Relaxed structures: ZrTi3N4

Biaxial strain was applied to ZrTi3N4 in the (0001) plane. Positive strain is tensile. Indices refer to the conventional cell of the ordered crystal (R-3m). On the cubic axes of the simpler crystal in which Ti and Zr aren't told apart, (0001) is of the type {111}. The atoms and the rest of the lattice relaxed, so that the only stress is the imposed one.

ZrTi3N4 (R-3m), -1.5% biaxial strain in the (0001) plane, relaxed in PBE (Quantum ESPRESSO):
{"group": "R-3m", "cell": {"a": 3.023, "c": 30.41}, "sites": [["N", "6c", 0, 0, 0.1198], ["N", "6c", 0, 0, 0.3735], ["Ti", "3a", 0, 0, 0], ["Ti", "6c", 0, 0, 0.2529], ["Zr", "3b", 0, 0, 0.5]]}

ZrTi3N4 (R-3m), +1.5% biaxial strain in the (0001) plane, relaxed in PBE (Quantum ESPRESSO):
{"group": "R-3m", "cell": {"a": 3.115, "c": 29.739}, "sites": [["N", "6c", 0, 0, 0.1206], ["N", "6c", 0, 0, 0.3735], ["Ti", "3a", 0, 0, 0], ["Ti", "6c", 0, 0, 0.2529], ["Zr", "3b", 0, 0, 0.5]]}

ZrTi3N4 (R-3m), +3% biaxial strain in the (0001) plane, relaxed in PBE (Quantum ESPRESSO):
{"group": "R-3m", "cell": {"a": 3.161, "c": 29.423}, "sites": [["N", "6c", 0, 0, 0.121], ["N", "6c", 0, 0, 0.3736], ["Ti", "3a", 0, 0, 0], ["Ti", "6c", 0, 0, 0.253], ["Zr", "3b", 0, 0, 0.5]]}

ZrTi3N4 (R-3m), +3% biaxial strain in the (0001) plane, other dimensions held, relaxed in PBE (Quantum ESPRESSO):
{"group": "R-3m", "cell": {"a": 3.161, "c": 30.069}, "sites": [["N", "6c", 0, 0, 0.121], ["N", "6c", 0, 0, 0.3736], ["Ti", "3a", 0, 0, 0], ["Ti", "6c", 0, 0, 0.2529], ["Zr", "3b", 0, 0, 0.5]]}
